Crystal record: VPtS4 (C2/m)

This crystal was derived from VPtSe4 (C2/m; itself made from PtSe2 by substitution) by replacing Se by S.

Method
We optimised the atoms and lattice with plane-wave PBE+D3(BJ) in GPAW, keeping the symmetry.

Computing times, on virtual CPUs of a shared server
Method | k-points | One run
PBE+D3(BJ) (GPAW) | 11×7×11 | 4.8 min on 8 CPUs
One run is the wall time to compute the 6-atom cell from scratch, at fixed geometry with those k-points, plus any analysis of its bands, orbitals and charges, which differs between methods.

A machine-learned potential finds that this structure, once disturbed, distorts and gains at least 23 meV per atom. The density of states is a broadened average over interpolated bands, and can be 20% or more from the value at the Fermi level itself. The formation energy's elemental references include the S8 molecule. The spins were started parallel, and another order may lie lower.

Structure
The crystal is monoclinic (C2/m). Its primitive cell in extended XYZ format, in Å:
6
Lattice="0 3.4022 0 -2.9008 0 5.2415 5.9104 -1.7011 -0.1535" pbc="T T T"
V 0 0 0
S 2.323 0 3.577
S 0.686 1.701 1.511
S 3.791 1.701 0.928
S -0.781 0 4.16
Pt -1.45 1.701 2.621

Properties
Property | PBE+D3(BJ)
Formation energy (eV/atom) | −0.613
Spin moment per atom (μB) | 0.19
Volume per atom (Å³) | 17.31
Density of states at E_F (states/eV per atom) | 0.35

It has no band gap in PBE+D3(BJ), and the states at the Fermi level are mainly V d and S p.